Crystal record: Pb2HfZrS6 (Pmc21)

Pb2HfZrS6 was derived from PbZrS3 (Pnma) by replacing 50% of the Zr by Hf in an ordered pattern.

How was it computed?
Structure relaxed by LDA in the program GPAW. Also run on that structure: the hybrid HSE03 (VASP). Relaxed separately: the machine-learned potential PET-OMAD-S+D3(BJ).

Computing times, on virtual CPUs of a shared server
Method | k-points | One run
LDA (GPAW) | 2×5×2 | 3.5 min on 6 CPUs
r2SCAN (VASP) | 2×5×2 | not given
HSE03 (VASP) | 1×3×1 | not given
PET-OMAD-S+D3(BJ) | n/a | under 1 s on 1 CPU
One run is the wall time to compute the 20-atom cell from scratch, at fixed geometry with those k-points, plus any analysis of its bands, orbitals and charges, which differs between methods.

Spin-orbit coupling is left out of the properties listed below, though the crystal holds Pb. The formation energy's elemental references include the S8 molecule.

Where are the atoms?
data_Pb2HfZrS6
_symmetry_space_group_name_H-M 'Pmc21'
_symmetry_Int_Tables_number 26
_cell_length_a 3.701
_cell_length_b 13.601
_cell_length_c 8.798
_cell_angle_alpha 90
_cell_angle_beta 90
_cell_angle_gamma 90
loop_
_atom_site_label
_atom_site_fract_x
_atom_site_fract_y
_atom_site_fract_z
S1 0.5 0.3568 0.4868
S2 0 0.1424 0.5108
S3 0.5 0.2373 0.8364
S4 0 0.2619 0.166
S5 0 0.531 0.273
S6 0.5 0.0322 0.2266
Hf1 0.5 0.2 0.3332
Zr1 0 0.7001 0.1676
Pb1 0.5 0.5756 0.4901
Pb2 0 0.0755 0.0095

What does the calculation predict?
Property | Method and value
Band gap (eV) | LDA gives 0.91, HSE03 gives 1.47
Formation energy (eV/atom) | LDA gives −1.272, PET-OMAD-S+D3(BJ) gives −1.290
Volume per atom (Å³) | LDA gives 22.15, PET-OMAD-S+D3(BJ) gives 21.35
Bulk modulus (GPa) | PET-OMAD-S+D3(BJ) gives 41

In LDA the gap is nearly direct; the valence edge is mainly S p.

What is known of its stability?
At 0 K, PET-OMAD-S+D3(BJ) finds no imaginary vibration in a supercell of 40 atoms.